Relaxed structures: Ge3Si5

In Ge3Si5, every Ge atom was replaced by C or Sn. Each began in the structure of Ge3Si5, and the atoms and the lattice relaxed within its symmetry.

C3Si5 (Cm), relaxed in PBEsol (VASP):
{"group": "Cm", "cell": {"a": 10.994, "b": 3.141, "c": 5.841, "beta": 99.86}, "sites": [["C", "2a", 0.0746, 0, 0.6356], ["C", "2a", 0.1134, 0, 0.386], ["C", "2a", 0.3732, 0, 0.1549], ["Si", "2a", 0.0498, 0.5, 0.207], ["Si", "2a", 0.1183, 0.5, 0.8299], ["Si", "2a", 0.29, 0, 0.4098], ["Si", "2a", 0.3284, 0.5, 0.9823], ["Si", "2a", 0.4023, 0.5, 0.6445]]}

Sn3Si5 (Cm), relaxed in PBEsol (VASP):
{"group": "Cm", "cell": {"a": 13.708, "b": 4.128, "c": 7.153, "beta": 99.57}, "sites": [["Si", "2a", 0.1356, 0, 0.3719], ["Si", "2a", 0.1799, 0.5, 0.546], ["Si", "2a", 0.1957, 0, 0.0779], ["Si", "2a", 0.3698, 0, 0.1133], ["Si", "2a", 0.4312, 0, 0.8299], ["Sn", "2a", 0.1233, 0.5, 0.881], ["Sn", "2a", 0.3704, 0.5, 0.6341], ["Sn", "2a", 0.4442, 0.5, 0.296]]}

Sn3Si5 (Cm), held on the lattice of Ge3Si5, relaxed in PBEsol (VASP):
{"group": "Cm", "cell": {"a": 12.93, "b": 3.902, "c": 6.747, "beta": 100.04}, "sites": [["Si", "2a", 0.1384, 0, 0.3998], ["Si", "2a", 0.1777, 0.5, 0.5722], ["Si", "2a", 0.1959, 0, 0.1029], ["Si", "2a", 0.3673, 0, 0.0919], ["Si", "2a", 0.4294, 0, 0.806], ["Sn", "2a", 0.1213, 0.5, 0.9059], ["Sn", "2a", 0.3702, 0.5, 0.603], ["Sn", "2a", 0.4498, 0.5, 0.2683]]}
